Relaxed structures: Sc4HfN4

In Sc4HfN4, a fraction x of the Sc atoms was replaced by Lu. Every composition used one cell of 9 atoms with 4 of these sites, and the atoms and the lattice relaxed.

Sc4HfN4 (I4/m), relaxed in PBEsol (VASP):
{"group": "I4/m", "cell": {"a": 7.105, "c": 4.479}, "sites": [["Hf", "2a", 0, 0, 0], ["N", "8h", 0.0971, 0.7061, 0], ["Sc", "8h", 0.108, 0.6881, 0.5]]}

LuSc3HfN4 (Cm), relaxed in PBEsol (VASP):
{"group": "Cm", "cell": {"a": 10.111, "b": 4.548, "c": 7.142, "beta": 134.67}, "sites": [["Hf", "2a", 0.4997, 0.5, 0.9992], ["Lu", "2a", 0.3941, 0, 0.2015], ["N", "2a", 0.0927, 0, 0.7979], ["N", "2a", 0.2092, 0.5, 0.6136], ["N", "2a", 0.293, 0, 0.3939], ["N", "2a", 0.404, 0.5, 0.1964], ["Sc", "2a", 0.1065, 0.5, 0.7951], ["Sc", "2a", 0.1881, 0, 0.5796], ["Sc", "2a", 0.3127, 0.5, 0.4228]]}

Lu2Sc2HfN4 (Cm), relaxed in PBEsol (VASP):
{"group": "Cm", "cell": {"a": 10.222, "b": 4.609, "c": 7.225, "beta": 134.95}, "sites": [["Hf", "2a", 0.4994, 0.5, 0.9993], ["Lu", "2a", 0.3083, 0.5, 0.4159], ["Lu", "2a", 0.3938, 0, 0.2014], ["N", "2a", 0.0963, 0, 0.8026], ["N", "2a", 0.2084, 0.5, 0.6171], ["N", "2a", 0.2914, 0, 0.3912], ["N", "2a", 0.4052, 0.5, 0.1948], ["Sc", "2a", 0.1088, 0.5, 0.7966], ["Sc", "2a", 0.1884, 0, 0.5811]]}

Lu3ScHfN4 (Cm), relaxed in PBEsol (VASP):
{"group": "Cm", "cell": {"a": 10.288, "b": 4.665, "c": 7.266, "beta": 134.71}, "sites": [["Hf", "2a", 0.0003, 0, 0], ["Lu", "2a", 0.1047, 0.5, 0.7979], ["Lu", "2a", 0.1916, 0, 0.5837], ["Lu", "2a", 0.3939, 0, 0.2013], ["N", "2a", 0.0908, 0, 0.8004], ["N", "2a", 0.2109, 0.5, 0.6123], ["N", "2a", 0.2908, 0, 0.3858], ["N", "2a", 0.4045, 0.5, 0.1967], ["Sc", "2a", 0.3125, 0.5, 0.422]]}

Lu4HfN4 (I4/m), relaxed in PBEsol (VASP):
{"group": "I4/m", "cell": {"a": 7.348, "c": 4.715}, "sites": [["Hf", "2a", 0, 0, 0], ["Lu", "8h", 0.1065, 0.6922, 0.5], ["N", "8h", 0.0944, 0.7102, 0]]}
